Crystal record: Pt2Mo2Se5Te3 (P3m1)

Pt2Mo2Se5Te3 was derived from W2Mo2Se5Te3 (P3m1; itself made from WSe2 by substitution) by replacing W by Pt.

How was it computed?
Structure relaxed by PBE+D3(BJ) in the program VASP.

Computing times, on virtual CPUs of a shared server
Method | k-points | One run
PBE+D3(BJ) (VASP) | 11×11×1 | 3.3 min on 2 CPUs
r2SCAN+rVV10 (VASP) | 11×11×1 | 25 min on 4 CPUs
One run is the wall time to compute the 12-atom cell from scratch, at fixed geometry with those k-points, plus any analysis of its bands, orbitals and charges, which differs between methods.

The density of states is a broadened average over interpolated bands, and can be 20% or more from the value at the Fermi level itself.

Where are the atoms?
The crystal is trigonal (P3m1). Its primitive cell in fractional coordinates:
a, b, c = 3.412, 3.412, 25.546 Å; α, β, γ = 90°, 90°, 120°
Se 0 0 0.1904
Se 0.6667 0.3333 0.2985
Se 0 0 0.0627
Se 0.6667 0.3333 0.9546
Se 0 0 0.5539
Mo 0.6667 0.3333 0.1266
Mo 0.6667 0.3333 0.617
Te 0.6667 0.3333 0.4357
Te 0 0 0.6902
Te 0.6667 0.3333 0.8173
Pt 0 0 0.3607
Pt 0 0 0.8923

What does the calculation predict?
Method | Formation energy (eV/atom) | Volume per atom (Å³) | Density of states within 0.4 eV of E_F (states/eV per atom)
PBE+D3(BJ) | −0.224 | 21.46 | 0.42

It has no band gap in PBE+D3(BJ), and the states at the Fermi level are mainly Pt d and Se p.